Crystal record: KBaHgSb (P-43m)

KBaHgSb was derived from KBaHgSb (F-43m) by rearranging the K and Ba atoms into a pattern of space group P-43m.

Method
The geometry is from r2SCAN (VASP, 520 eV cutoff) under symmetry constraints. Single-point runs followed with the hybrid HSE06 (VASP). Values from PBEsol (VASP) follow a separate relaxation.

Computing times, on virtual CPUs of a shared Intel Xeon server
Method | k-points | One run
r2SCAN (VASP) | 3×3×3 | not given
PBEsol (VASP) | 3×3×3 | not given
MS2 (GPAW) | 3×3×3 | 18 min on 8 CPUs
TASK (VASP) | 3×3×3 | not given
HSE06 (VASP) | 2×2×2 | not given
N12-SX (VASP) | 2×2×2 | not given
One run is the wall time to compute the 16-atom cell from scratch, at fixed geometry with those k-points, plus any analysis of its bands, orbitals and charges, which differs between methods.

Spin-orbit coupling is left out of the properties listed below, though the crystal holds Hg and Sb. Optical values are for the mean permittivity over polarisations, from direct transitions, broadened by 0.1 eV or more, and lack excitons, local fields and phonons. They have a k-mesh of their own (4×4×4), which can leave them a few per cent off. For HSE06 they come from the transitions of r2SCAN, all moved by the difference between the direct gaps, which can jump by a few tenths of an eV where that gap changes its k-point or its bands. The onset of absorption is not the band gap. In tests on known crystals, it was typically 23% too low in PBEsol and 8% too low in r2SCAN, but 9% too high with the hybrid HSE06.

Structure
data_KBaHgSb
_symmetry_space_group_name_H-M 'P-43m'
_symmetry_Int_Tables_number 215
_cell_length_a 8.358
_cell_length_b 8.358
_cell_length_c 8.358
_cell_angle_alpha 90
_cell_angle_beta 90
_cell_angle_gamma 90
loop_
_atom_site_label
_atom_site_fract_x
_atom_site_fract_y
_atom_site_fract_z
K1 0 0 0.5
Ba1 0.5 0.5 0.5
Sb1 0.2563 0.2563 0.7437
Ba2 0 0.5 0.5
K2 0 0 0
Hg1 0.2472 0.2472 0.2472

Stability
At 0 K, the machine-learned potential MACE-MPA-0+D3(BJ) finds a vibration that is very soft or unstable. In r2SCAN another ordering, of space group F-43m, lies 13 meV/atom lower.

Properties
Property | Method and value
Band gap (eV) | r2SCAN gives 1.08, HSE06 gives 1.24, PBEsol gives 0.76
Formation energy (eV/atom) | r2SCAN gives −0.809, PBEsol gives −0.662
Volume per atom (Å³) | r2SCAN gives 36.49, PBEsol gives 34.64
Onset of strong absorption (10 per μm), in eV | r2SCAN gives 1.36, HSE06 gives 1.56, PBEsol gives 1.04

In r2SCAN the gap is indirect; the valence edge is mainly Sb p and Hg s; the conduction edge is mainly Hg p and Ba d. TASK in the program VASP disagrees on the band gap, giving 1.70 eV.